Relaxed structures from a DFT study of interstitial Mo in MgAl2O4 (Fd-3m)

They can include metastable forms and reference structures, such as a clean host or a free molecule. Learned potentials proposed many of the starting structures, and made any amorphous part.

A periodic cell (Al24Mg12MoO48, charge +1, atomic moments summing to 0.9 μB), relaxed in r2SCAN:
85
Lattice="-8.0847 -4.0424 4.0424 -4.0424 4.0424 8.0847 -4.0424 8.0847 -4.0424" pbc="T T T"
Al -4.034 6.08 -2.04
O -6.028 6.189 -1.926
O -5.895 7.974 -0.153
O -9.978 3.951 -0.082
O -4.142 6.177 -0.143
Al -2.031 2.048 -0.015
Al -6.016 6.034 0.001
O -3.941 1.949 0.071
Al -8.072 4.032 0.053
O -6.156 4.172 0.133
O -7.952 5.913 0.157
Mg -7.058 1.005 1.046
Mg -11.107 5.103 0.975
Mg -6.412 8.562 1.698
O -3.922 0.173 1.812
O -10.203 1.908 1.9
O -2.148 1.932 1.882
O -7.961 4.161 1.949
O -6.174 6.056 1.92
Al -10.097 0.01 2.033
Al -1.992 0.049 1.962
Al -4.074 2.079 1.986
Al -6.062 4.058 2.046
O -8.217 -0.103 2.117
O -5.985 2.173 2.122
O -12.221 3.941 2.097
O -4.173 3.986 2.125
Al -8.113 6.033 2.074
O -10.006 6.155 2.157
O -8.234 7.939 2.228
Mg -4.505 -1.656 2.355
Mg -9.106 3.038 3.042
Mg -4.966 6.977 3.142
O -8.221 -1.889 3.936
O -10.009 -0.09 3.924
O -4.222 2.195 3.871
O -5.978 3.968 3.945
O -9.979 7.92 3.943
Al -8.097 0.008 4.049
Mo -4.085 0.05 4.045
Al -12.102 4.056 4.005
O -8.2 6.145 3.975
O -6.179 8.225 4.034
Al -6.122 2.066 4.054
Al -4.05 4.013 4.071
Al -10.106 6.041 4.05
Al -8.102 8.067 4.082
O -6.251 0.167 4.228
O -8.021 1.928 4.177
O -10.237 4.137 4.186
O -12.011 5.967 4.17
O -7.982 9.996 4.166
Mg -11.031 9.033 4.946
Mg -11.113 1.015 5.045
Mg -7.085 5.038 5.096
O -7.967 8.207 5.948
O -8.024 0.118 6.009
O -6.234 1.923 6.014
O -3.955 4.14 5.979
O -12.147 4.168 5.952
O -10.238 5.95 5.973
Al -6.114 0.002 6.091
Al -8.12 2.014 6.078
Al -10.137 4.038 6.086
Al -12.1 6.129 6.081
O -10.027 2.132 6.203
O -8.228 3.916 6.188
O -13.974 6.25 6.219
O -5.963 6.2 6.153
O -12.225 8.12 6.198
Mg -9.144 -1.041 7.1
Mg -5.049 3.014 7.065
Mg -9.107 7.096 7.069
O -10.039 3.93 7.964
Al -8.099 4.096 8.043
O -12.201 6.205 7.987
Al -10.154 1.997 8.087
O -8.238 2.153 8.112
Al -14.133 6.12 8.12
O -10.228 0.096 8.207
O -12.011 1.86 8.242
O -6.175 4.173 8.152
O -10.275 1.875 9.992
Al -10.162 -0.011 10.11
Al -12.132 2.019 10.137

A periodic cell (Al24Mg12MoO48, charge +3, atomic moments summing to 2.8 μB), relaxed in r2SCAN:
85
Lattice="-8.0847 -4.0424 4.0424 -4.0424 4.0424 8.0847 -4.0424 8.0847 -4.0424" pbc="T T T"
Al -4.025 6.08 -2.039
O -6.046 6.203 -1.915
O -9.967 3.959 -0.083
O -4.158 6.209 -0.136
O -6.017 7.994 -0.11
Al -2.045 2.045 -0.013
Al -8.076 4.018 0.042
Al -5.997 6.025 0
O -3.973 1.912 0.107
O -6.171 4.191 0.133
O -7.959 6.031 0.106
Mg -7.066 1.003 1.047
Mg -11.107 5.102 0.977
Mg -6.249 8.497 1.812
O -3.955 0.109 1.949
Al -1.968 0.051 1.945
O -10.209 1.907 1.895
O -2.184 1.916 1.896
O -7.964 4.184 1.921
O -6.177 6.074 1.909
Al -10.105 0.01 2.047
Al -4.082 2.121 1.962
Al -6.064 4.063 2.048
O -8.224 -0.104 2.132
O -5.984 2.175 2.134
O -12.243 3.955 2.124
O -4.173 3.983 2.148
Al -8.109 6.019 2.082
O -9.984 6.175 2.136
O -8.175 7.982 2.082
Mg -4.427 -1.827 2.23
Mg -9.107 3.038 3.027
Mg -4.942 6.943 3.166
O -10.033 -0.097 3.936
O -4.228 2.131 3.905
O -5.975 3.97 3.949
O -8.174 6.18 3.939
O -9.927 7.927 3.887
O -8.234 -1.891 3.95
Al -8.129 0 4.042
Mo -4.136 0.094 4.039
Al -12.083 4.074 4.009
Al -10.091 6.039 4.042
O -6.18 8.226 3.998
Al -6.175 2.11 4.055
Al -4.048 4.02 4.092
Al -8.077 8.088 4.079
O -6.184 0.167 4.203
O -8.026 1.91 4.163
O -10.224 4.144 4.182
O -12.002 5.977 4.161
O -7.988 10.001 4.162
Mg -10.966 9.012 4.918
Mg -11.12 1.03 5.052
Mg -7.091 5.053 5.097
O -12.166 4.166 5.941
O -7.975 8.208 5.947
O -8.025 0.108 5.985
O -6.242 1.913 5.999
O -3.964 4.13 5.987
O -10.229 5.956 5.958
Al -6.164 -0.003 6.1
Al -8.133 2.015 6.07
Al -10.126 4.041 6.088
Al -12.089 6.146 6.073
O -10.025 2.132 6.212
O -8.222 3.909 6.188
O -5.974 6.202 6.168
O -13.971 6.254 6.207
O -12.2 8.146 6.195
Mg -9.156 -1.042 7.095
Mg -5.073 3.019 7.07
Mg -9.108 7.089 7.078
O -10.033 3.926 7.974
Al -8.119 4.077 8.042
O -12.196 6.206 7.976
Al -10.159 1.991 8.097
O -8.228 2.142 8.136
Al -14.129 6.13 8.118
O -10.236 0.086 8.216
O -6.216 4.16 8.182
O -12.003 1.849 8.269
O -10.27 1.877 10.014
Al -10.179 -0.016 10.115
Al -12.132 2.016 10.153

A periodic cell (Al24Mg12MoO48, charge +5, atomic moments summing to 0.9 μB), relaxed in r2SCAN:
85
Lattice="-8.0847 -4.0424 4.0424 -4.0424 4.0424 8.0847 -4.0424 8.0847 -4.0424" pbc="T T T"
Al -2.037 4.06 -2.003
Al -4.028 6.099 -2.035
O -6.076 6.244 -1.897
O -9.964 3.973 -0.082
O -4.193 6.26 -0.128
O -6.213 8.045 -0.09
Al -2.066 2.035 -0.035
Al -8.084 3.985 0.034
Al -6.013 6.043 -0.003
O -3.994 1.888 0.098
O -6.191 4.218 0.125
O -8.001 6.139 0.09
Mg -7.064 0.995 1.038
Mg -11.115 5.105 0.978
Mg -6.213 8.513 1.84
Al -1.966 0.064 1.928
O -10.223 1.914 1.893
O -2.21 1.91 1.885
Al -4.082 2.149 1.917
O -7.963 4.202 1.905
O -6.189 6.093 1.893
O -4.008 0.103 2.037
Al -6.065 4.09 2.03
O -8.15 8.016 1.966
O -8.23 -0.093 2.146
O -12.271 3.982 2.15
Al -8.107 6.023 2.078
O -9.976 6.204 2.12
Mg -4.412 -1.876 2.189
O -5.976 2.179 2.155
O -4.178 3.981 2.155
Mg -9.1 3.033 3.004
Mg -4.942 6.952 3.162
O -10.087 -0.098 3.936
O -4.187 2.051 3.902
O -5.954 3.985 3.944
O -8.163 6.218 3.915
O -9.901 7.95 3.872
O -8.248 -1.883 3.951
Al -8.242 -0.01 4.031
Mo -4.211 0.12 4.017
Al -6.217 2.192 4.035
Al -12.02 4.093 4.008
Al -10.075 6.046 4.045
O -6.194 8.239 3.983
O -6.037 0.078 4.13
O -8.007 1.866 4.13
Al -4.032 4.066 4.09
O -11.991 5.986 4.146
Al -8.068 8.109 4.115
O -10.19 4.152 4.168
O -8.004 10.014 4.163
Mg -10.934 9.01 4.933
Mg -11.151 1.058 5.048
Mg -7.093 5.082 5.081
O -8.008 0.091 5.932
O -6.223 1.868 5.919
O -12.178 4.173 5.914
O -10.223 5.959 5.946
O -3.975 4.132 5.973
O -7.994 8.228 5.96
Al -6.19 -0.018 6.142
Al -8.143 2.005 6.055
O -8.202 3.892 6.148
Al -10.115 4.044 6.074
Al -12.086 6.158 6.064
O -10.018 2.131 6.196
O -5.98 6.211 6.162
O -13.97 6.271 6.203
O -12.188 8.156 6.199
Mg -5.087 3.013 7.049
Mg -9.161 -1.045 7.082
Mg -9.122 7.094 7.079
O -10.015 3.924 7.961
Al -8.124 4.065 7.985
O -12.195 6.196 7.972
Al -10.157 1.995 8.086
O -8.207 2.135 8.116
Al -14.136 6.146 8.114
O -10.239 0.087 8.202
O -6.245 4.147 8.184
O -11.999 1.869 8.263
O -10.267 1.884 10.008
Al -10.189 -0.011 10.112
Al -12.133 2.024 10.148

A periodic cell (Al24Mg12MoO48, charge +6), relaxed in HSE06:
85
Lattice="-8.0847 -4.0424 4.0424 -4.0424 4.0424 8.0847 -4.0424 8.0847 -4.0424" pbc="T T T"
Al -2.042 4.054 -1.989
Al -4.021 6.101 -2.034
O -6.076 6.247 -1.896
O -9.95 3.964 -0.084
O -4.195 6.27 -0.131
O -6.212 8.069 -0.097
Al -2.072 2.017 -0.038
Al -8.075 3.951 0.031
Al -6.018 6.062 -0.008
O -4.014 1.861 0.099
O -6.192 4.229 0.134
O -8.007 6.226 0.079
Mg -11.097 5.105 0.969
Mg -7.055 0.982 1.054
Mg -6.171 8.512 1.828
Al -1.943 0.05 1.939
O -10.225 1.901 1.889
O -2.249 1.89 1.897
Al -4.084 2.189 1.873
O -7.96 4.202 1.897
O -6.195 6.102 1.891
O -8.13 8.062 1.861
Al -6.067 4.104 2.032
O -12.259 3.985 2.146
Al -8.103 6.018 2.063
O -9.959 6.222 2.104
Mg -4.418 -1.924 2.201
O -8.239 -0.098 2.162
O -4.046 0.058 2.153
O -5.942 2.172 2.187
O -4.175 3.981 2.179
Mg -9.114 3.032 2.992
Mg -4.936 6.961 3.164
O -9.877 7.963 3.842
O -10.112 -0.115 3.947
O -5.944 3.973 3.949
O -8.153 6.238 3.891
O -8.263 -1.893 3.965
Al -8.279 -0.023 4.037
Mo -4.203 0.178 4.02
O -4.138 1.982 3.983
Al -6.268 2.198 4.045
Al -12.008 4.101 4.004
Al -10.068 6.051 4.035
O -6.2 8.241 3.965
O -6.006 0.066 4.115
O -8.032 1.854 4.125
Al -4.035 4.12 4.103
O -11.978 5.993 4.138
Al -8.056 8.112 4.148
O -10.183 4.159 4.159
O -8.003 10.008 4.164
Mg -10.911 9.006 4.926
Mg -11.158 1.073 5.049
Mg -7.098 5.093 5.069
O -8.023 0.086 5.925
O -6.237 1.862 5.904
O -12.164 4.178 5.91
O -10.211 5.962 5.933
O -3.985 4.128 5.972
O -7.994 8.225 5.972
Al -6.216 -0.021 6.127
Al -8.163 1.996 6.053
O -8.202 3.882 6.125
Al -10.118 4.048 6.068
Al -12.074 6.16 6.057
O -10.023 2.135 6.202
O -5.988 6.206 6.168
O -13.958 6.274 6.198
O -12.172 8.153 6.203
Mg -9.176 -1.055 7.088
Mg -5.097 3.006 7.054
Mg -9.134 7.096 7.079
Al -8.124 4.043 7.94
O -10.002 3.925 7.962
O -12.182 6.179 7.973
Al -10.152 2.001 8.095
O -8.205 2.132 8.123
Al -14.132 6.136 8.109
O -10.255 0.088 8.201
O -6.267 4.137 8.203
O -11.998 1.893 8.277
O -10.277 1.877 10.013
Al -10.198 -0.016 10.112
Al -12.137 2.028 10.164

A periodic cell (Al24Mg12MoO48, charge +5, net moment 1 μB), relaxed in HSE06:
85
Lattice="-8.0847 -4.0424 4.0424 -4.0424 4.0424 8.0847 -4.0424 8.0847 -4.0424" pbc="T T T"
Al -2.038 4.059 -2.002
Al -4.031 6.1 -2.035
O -6.075 6.244 -1.897
O -9.965 3.973 -0.083
O -4.197 6.262 -0.129
O -6.225 8.049 -0.088
Al -2.068 2.033 -0.033
Al -8.085 3.99 0.033
Al -6.021 6.05 -0.003
O -3.998 1.886 0.102
O -6.193 4.223 0.125
O -8.007 6.152 0.089
Mg -7.063 0.994 1.04
Mg -11.114 5.106 0.979
Mg -6.212 8.518 1.838
Al -1.972 0.062 1.931
O -10.225 1.913 1.894
O -2.211 1.91 1.885
Al -4.083 2.15 1.92
O -7.965 4.207 1.904
O -6.19 6.091 1.894
Al -6.066 4.092 2.028
O -8.148 8.022 1.954
O -8.232 -0.095 2.147
O -4.012 0.104 2.051
Al -8.106 6.029 2.077
O -9.976 6.205 2.122
Mg -4.418 -1.874 2.192
O -5.978 2.183 2.154
O -12.275 3.983 2.153
O -4.179 3.98 2.157
Mg -9.098 3.032 3.003
Mg -4.941 6.948 3.162
O -10.089 -0.098 3.936
O -4.184 2.037 3.903
O -5.953 3.98 3.944
O -8.162 6.221 3.915
O -9.896 7.951 3.866
O -8.25 -1.884 3.952
Al -8.247 -0.013 4.03
Mo -4.21 0.117 4.016
Al -6.21 2.187 4.034
Al -12.021 4.094 4.011
Al -10.074 6.046 4.043
O -6.19 8.241 3.981
O -6.022 0.066 4.122
O -8.002 1.863 4.13
Al -4.031 4.063 4.09
O -11.988 5.985 4.148
Al -8.062 8.11 4.114
O -10.191 4.151 4.169
O -8.001 10.013 4.164
Mg -10.929 9.009 4.931
Mg -11.154 1.06 5.049
Mg -7.093 5.082 5.079
O -8.004 0.09 5.929
O -6.224 1.867 5.918
O -12.178 4.175 5.916
O -10.221 5.959 5.945
O -3.976 4.131 5.972
O -7.993 8.228 5.959
Al -6.186 -0.018 6.136
Al -8.14 2.004 6.054
O -8.202 3.891 6.149
Al -10.113 4.044 6.075
Al -12.084 6.159 6.066
O -10.014 2.131 6.195
O -5.983 6.211 6.164
O -13.966 6.274 6.204
O -12.189 8.159 6.197
Mg -5.087 3.011 7.05
Mg -9.16 -1.048 7.082
Mg -9.124 7.096 7.081
O -10.014 3.922 7.96
Al -8.124 4.062 7.986
O -12.193 6.2 7.974
Al -10.155 1.993 8.086
O -8.207 2.134 8.118
Al -14.133 6.147 8.115
O -10.241 0.085 8.2
O -6.247 4.146 8.186
O -11.997 1.867 8.264
O -10.272 1.884 10.005
Al -10.19 -0.009 10.11
Al -12.136 2.023 10.15

A periodic cell (Al24Mg12MoO48, charge +4, net moment 2 μB), relaxed in HSE06:
85
Lattice="-8.0847 -4.0424 4.0424 -4.0424 4.0424 8.0847 -4.0424 8.0847 -4.0424" pbc="T T T"
Al -4.033 6.095 -2.039
O -6.029 6.209 -1.948
O -9.956 3.943 -0.105
O -4.169 6.22 -0.137
O -6.097 7.965 -0.123
Al -2.067 2.086 0.021
Al -8.068 3.985 0.01
Al -5.992 6.012 0.008
O -4 1.925 0.136
O -6.184 4.171 0.099
O -7.964 6.046 0.078
Mg -7.054 0.998 1.041
Mg -11.078 5.085 0.981
O -10.244 1.94 1.888
O -2.201 1.934 1.936
O -7.974 4.141 1.891
O -6.185 5.947 1.893
Mg -7.7 9.968 1.866
Al -10.114 0.026 2.036
Al -1.961 0.067 2
Al -4.077 2.134 1.972
Al -6.071 4.055 2.024
O -8.119 8.002 1.986
O -4.023 0.107 2.061
O -12.259 3.958 2.12
Al -8.065 5.976 2.075
O -9.941 6.175 2.112
Mg -4.442 -1.859 2.182
O -8.215 -0.077 2.167
O -5.957 2.163 2.155
O -4.168 3.968 2.158
Mg -9.093 3.01 3.028
Mg -5.088 7.112 3.007
O -10.037 -0.078 3.947
O -5.958 3.939 3.949
O -8.142 6.185 3.912
O -9.877 7.923 3.85
O -8.234 -1.903 3.955
Al -8.139 -0.005 4.046
Mo -4.05 0.01 4.045
Al -6.151 2.098 4.04
O -4.179 2.062 3.969
Al -12.087 4.072 4.044
Al -4.075 4.125 4.038
Al -10.075 6.023 4.027
O -7.983 10.006 3.995
O -10.19 4.145 4.144
O -11.992 5.97 4.136
Al -8.027 8.055 4.097
O -6.046 0.145 4.171
O -7.974 1.889 4.185
O -6.174 8.224 4.161
Mg -10.931 8.965 4.923
Mg -11.134 1.057 5.063
Mg -7.069 5.065 5.072
O -12.011 4.144 5.923
O -10.207 5.966 5.923
O -8.009 8.249 5.944
O -7.968 0.11 5.971
O -6.113 1.9 5.996
O -3.964 3.983 5.96
Al -12.112 6.032 6.04
Al -6.139 -0.043 6.09
Al -8.109 2.014 6.087
Al -10.113 4.041 6.054
O -9.983 2.127 6.202
O -8.175 3.903 6.189
O -13.955 6.23 6.184
O -5.978 6.186 6.21
O -12.221 8.168 6.172
Mg -9.148 -1.018 7.109
Mg -9.116 7.087 7.061
Mg -5.254 3.187 7.21
O -12.182 6.177 7.948
O -10.01 3.928 7.972
Al -8.158 4.097 8.036
Al -10.2 2.024 8.065
O -8.201 2.146 8.138
Al -14.07 6.086 8.11
O -10.271 0.124 8.195
O -12.088 1.933 8.227
O -6.307 4.229 8.283
O -10.315 1.879 9.99
Al -10.114 0.012 10.109
Al -12.157 2.078 10.135

A periodic cell (Al24Mg12MoO48, charge +3, net moment 3 μB), relaxed in HSE06:
85
Lattice="-8.0847 -4.0424 4.0424 -4.0424 4.0424 8.0847 -4.0424 8.0847 -4.0424" pbc="T T T"
Al -4.027 6.079 -2.04
O -6.046 6.204 -1.916
O -9.969 3.961 -0.085
O -4.162 6.209 -0.137
O -6.033 8 -0.108
Al -2.044 2.045 -0.011
Al -8.078 4.027 0.038
Al -6.004 6.034 -0.001
O -3.974 1.911 0.112
O -6.174 4.198 0.132
O -7.965 6.049 0.104
Mg -7.065 1.003 1.046
Mg -11.107 5.099 0.981
Mg -6.248 8.5 1.812
Al -1.975 0.051 1.946
O -10.21 1.905 1.895
O -2.184 1.917 1.897
O -7.967 4.192 1.918
O -6.179 6.074 1.909
Al -10.104 0.008 2.049
O -3.96 0.108 1.963
Al -4.083 2.121 1.966
Al -6.065 4.066 2.045
O -8.223 -0.106 2.131
O -5.985 2.18 2.133
O -12.251 3.954 2.128
Al -8.109 6.026 2.082
O -9.985 6.176 2.136
O -8.171 7.987 2.069
Mg -4.432 -1.826 2.231
O -4.175 3.98 2.151
Mg -9.106 3.039 3.027
Mg -4.939 6.934 3.168
O -10.028 -0.097 3.936
O -4.226 2.112 3.905
O -5.974 3.964 3.946
O -8.175 6.181 3.939
O -9.922 7.926 3.879
O -8.232 -1.892 3.952
Al -8.12 -0.001 4.038
Mo -4.128 0.087 4.039
Al -12.09 4.074 4.013
Al -10.092 6.037 4.041
O -6.174 8.228 3.993
Al -6.169 2.104 4.054
Al -4.046 4.009 4.095
Al -8.07 8.088 4.074
O -6.168 0.164 4.198
O -8.021 1.91 4.165
O -10.228 4.141 4.184
O -12.001 5.976 4.165
O -7.983 10 4.163
Mg -10.958 9.008 4.914
Mg -11.121 1.03 5.052
Mg -7.091 5.052 5.097
O -12.169 4.168 5.945
O -7.973 8.207 5.943
O -8.019 0.11 5.981
O -6.245 1.912 5.999
O -3.966 4.127 5.989
O -10.229 5.957 5.958
Al -6.161 -0.002 6.092
Al -8.132 2.015 6.07
Al -10.126 4.041 6.09
Al -12.087 6.149 6.076
O -10.023 2.133 6.213
O -8.224 3.909 6.192
O -5.974 6.201 6.17
O -13.969 6.256 6.208
O -12.202 8.149 6.191
Mg -9.152 -1.043 7.094
Mg -5.075 3.015 7.073
Mg -9.109 7.092 7.08
O -10.034 3.922 7.974
Al -8.122 4.075 8.048
O -12.194 6.214 7.978
Al -10.158 1.987 8.096
O -8.228 2.141 8.141
Al -14.125 6.133 8.118
O -10.237 0.082 8.213
O -6.219 4.161 8.185
O -12.002 1.841 8.271
O -10.273 1.877 10.012
Al -10.181 -0.015 10.111
Al -12.134 2.013 10.155

A periodic cell (Al24Mg12MoO48, charge +2, net moment 2 μB), relaxed in HSE06:
85
Lattice="-8.0847 -4.0424 4.0424 -4.0424 4.0424 8.0847 -4.0424 8.0847 -4.0424" pbc="T T T"
Al -4.03 6.076 -2.042
O -6.026 6.193 -1.922
O -9.976 3.964 -0.085
O -4.147 6.188 -0.139
O -5.966 7.973 -0.131
Al -2.034 2.049 -0.012
Al -8.077 4.04 0.038
Al -6 6.025 0
O -3.955 1.925 0.1
O -6.164 4.182 0.13
O -7.946 5.991 0.128
Mg -7.067 1.008 1.042
Mg -11.111 5.1 0.98
Mg -6.347 8.559 1.743
O -3.914 0.137 1.898
Al -1.973 0.05 1.947
O -10.208 1.908 1.897
O -2.156 1.928 1.89
O -7.967 4.177 1.928
O -6.175 6.054 1.914
Al -10.1 0.011 2.039
Al -4.072 2.1 1.979
Al -6.064 4.057 2.043
O -8.221 -0.104 2.121
O -5.985 2.173 2.123
O -12.236 3.945 2.117
O -4.173 3.977 2.138
Al -8.113 6.022 2.086
O -8.205 7.945 2.143
O -10 6.159 2.15
Mg -4.501 -1.723 2.304
Mg -9.109 3.039 3.036
Mg -4.959 6.959 3.147
O -8.224 -1.891 3.94
O -10.012 -0.093 3.928
O -4.23 2.14 3.886
O -5.978 3.96 3.942
O -9.951 7.924 3.909
Al -8.097 0.003 4.04
Mo -4.096 0.06 4.049
Al -12.105 4.063 4.016
Al -10.103 6.037 4.048
O -8.191 6.16 3.959
O -6.176 8.232 4.01
Al -6.147 2.083 4.054
Al -4.05 4.002 4.081
Al -8.084 8.077 4.069
O -6.2 0.169 4.218
O -8.019 1.92 4.172
O -10.237 4.139 4.189
O -12.009 5.973 4.172
O -7.979 9.998 4.161
Mg -10.997 9.025 4.936
Mg -11.112 1.02 5.051
Mg -7.087 5.042 5.097
O -7.968 8.204 5.941
O -8.02 0.116 5.994
O -6.24 1.919 6.011
O -3.964 4.132 5.979
O -12.161 4.174 5.95
O -10.234 5.955 5.966
Al -6.141 -0.004 6.092
Al -8.124 2.017 6.076
Al -10.13 4.042 6.092
Al -12.093 6.14 6.082
O -10.023 2.135 6.207
O -8.224 3.914 6.197
O -5.971 6.202 6.162
O -13.97 6.265 6.216
O -12.22 8.143 6.194
Mg -9.144 -1.038 7.099
Mg -5.062 3.014 7.07
Mg -9.103 7.09 7.075
O -10.035 3.927 7.973
O -12.199 6.218 7.982
Al -10.161 1.991 8.087
O -8.237 2.149 8.13
Al -8.107 4.081 8.056
Al -14.127 6.132 8.121
O -10.236 0.088 8.207
O -12.013 1.848 8.249
O -6.192 4.17 8.168
O -10.29 1.876 9.993
Al -10.174 -0.007 10.108
Al -12.143 2.016 10.141

A periodic cell (Al24Mg12MoO48, charge +1, net moment 1 μB), relaxed in HSE06:
85
Lattice="-8.0847 -4.0424 4.0424 -4.0424 4.0424 8.0847 -4.0424 8.0847 -4.0424" pbc="T T T"
Al -4.035 6.079 -2.041
O -6.03 6.189 -1.926
O -9.981 3.953 -0.084
O -4.148 6.177 -0.144
O -5.91 7.978 -0.149
Al -2.032 2.047 -0.012
Al -8.076 4.04 0.047
Al -6.023 6.041 0
O -3.943 1.946 0.079
O -6.16 4.18 0.133
O -7.958 5.928 0.15
Mg -7.058 1.005 1.045
Mg -11.109 5.1 0.979
Mg -6.408 8.566 1.701
O -3.926 0.167 1.824
O -10.205 1.908 1.902
O -2.149 1.93 1.885
O -7.963 4.169 1.944
O -6.174 6.056 1.918
Al -10.097 0.01 2.034
Al -1.999 0.047 1.963
Al -4.076 2.076 1.996
Al -6.063 4.058 2.046
O -8.218 -0.106 2.117
O -5.986 2.175 2.121
O -12.23 3.939 2.102
O -4.175 3.983 2.127
Al -8.112 6.041 2.071
O -10.005 6.157 2.155
O -8.228 7.947 2.216
Mg -4.514 -1.657 2.352
Mg -9.104 3.04 3.042
Mg -4.965 6.973 3.143
O -8.222 -1.891 3.936
O -10.003 -0.091 3.925
O -4.216 2.181 3.88
O -5.977 3.963 3.942
O -9.975 7.92 3.933
Al -8.088 0.007 4.047
Mo -4.085 0.049 4.045
Al -12.11 4.057 4.009
Al -10.107 6.04 4.048
O -8.201 6.146 3.972
O -6.174 8.227 4.035
Al -6.115 2.059 4.053
Al -4.048 4.004 4.073
Al -8.097 8.069 4.076
O -6.239 0.161 4.219
O -8.015 1.928 4.177
O -10.242 4.136 4.187
O -12.01 5.967 4.174
O -7.977 9.997 4.167
Mg -11.027 9.03 4.943
Mg -11.114 1.014 5.044
Mg -7.085 5.037 5.095
O -7.967 8.205 5.944
O -8.02 0.12 6.006
O -6.234 1.924 6.013
O -3.954 4.139 5.98
O -12.144 4.17 5.955
O -10.236 5.95 5.971
Al -6.111 0.005 6.08
Al -8.117 2.015 6.076
Al -10.135 4.039 6.088
Al -12.096 6.128 6.085
O -10.024 2.133 6.201
O -8.227 3.916 6.193
O -5.965 6.201 6.157
O -13.971 6.252 6.222
O -12.225 8.117 6.193
Mg -9.14 -1.041 7.099
Mg -5.05 3.013 7.068
Mg -9.107 7.097 7.072
O -10.039 3.927 7.965
Al -8.1 4.093 8.05
O -12.2 6.211 7.989
Al -10.152 1.993 8.084
O -8.238 2.152 8.11
Al -14.129 6.122 8.123
O -10.228 0.092 8.205
O -12.01 1.854 8.243
O -6.177 4.174 8.156
O -10.28 1.874 9.987
Al -10.162 -0.01 10.107
Al -12.136 2.017 10.138

A periodic cell (Al24Mg12MoO48), relaxed in HSE06:
85
Lattice="-8.0847 -4.0424 4.0424 -4.0424 4.0424 8.0847 -4.0424 8.0847 -4.0424" pbc="T T T"
Al -6.066 8.032 -2.051
Al -4.047 6.044 -1.995
O -5.962 6.149 -1.927
O -5.968 7.931 -0.152
O -10.019 3.925 -0.085
O -4.169 6.152 -0.118
Al -1.993 2.006 -0.001
Al -8.099 4.02 -0.003
O -6.193 4.105 0.034
Al -6.082 6.029 -0.03
O -3.898 1.905 0.098
O -7.976 5.883 0.082
Mg -6.353 9.752 0.343
Mg -7.107 0.985 1.006
Mg -11.166 4.997 1.006
Mo -8.499 8.803 1.323
O -6.09 5.832 1.821
O -3.93 0.104 1.867
Al -6.042 4.039 1.919
O -7.986 4.159 1.894
O -10.239 1.928 1.978
O -2.133 1.895 2.006
Al -4.077 2.022 1.967
O -5.981 2.183 2.033
Al -8.042 6.043 2.009
O -8.204 -0.115 2.142
Al -10.102 0.013 2.085
O -12.255 3.907 2.144
O -4.127 3.917 2.085
O -10.132 6.022 2.276
Al -10.326 7.828 2.281
O -7.393 7.745 2.38
Mg -9.17 3.124 3.003
Mg -5.242 7.117 2.986
Mg -5.02 -0.96 3.094
O -4.199 2.212 3.85
O -5.985 4.017 3.824
O -6.213 0.31 3.927
Al -6.243 2.167 3.902
O -8.167 -1.875 3.963
O -9.976 -0.125 3.978
Al -8.061 0.057 3.983
Al -4.098 4.11 4.004
O -8.239 6.121 3.988
O -8.098 1.979 4.102
Al -12.168 3.992 4.055
O -10.121 7.838 4.089
Al -8.038 8.066 4.094
O -10.294 4.125 4.216
O -12.246 5.932 4.181
Al -10.098 5.968 4.152
O -7.969 9.985 4.235
O -6.095 8.222 4.32
Mg -11.125 1.03 5.041
Mg -7.053 5.034 5.084
Mg -11.173 9.098 5.11
O -6.227 2.189 5.76
O -7.956 0.188 5.898
O -3.944 4.199 5.942
Al -8.076 2.114 6.01
O -12.076 4.132 5.979
O -10.291 5.907 6
O -7.975 8.166 5.987
Al -10.179 4.01 6.117
Al -12.174 6.052 6.116
Al -14.176 8.103 6.111
O -9.997 2.112 6.193
O -8.256 3.978 6.181
O -14.068 6.198 6.217
O -5.942 6.167 6.202
O -12.281 7.958 6.186
Mg -9.056 -0.878 6.945
Mg -5.001 2.959 7.035
Mg -9.103 7.028 7.056
O -8.18 2.116 7.936
O -10.002 3.918 7.996
O -12.265 6.168 7.999
Al -10.115 2.025 8.094
Al -8.077 4.035 8.075
Al -14.164 6.051 8.134
O -10.237 0.025 8.192
O -12.029 1.94 8.163
O -6.137 4.146 8.187
O -10.195 1.917 9.991
Al -12.126 2.038 10.096
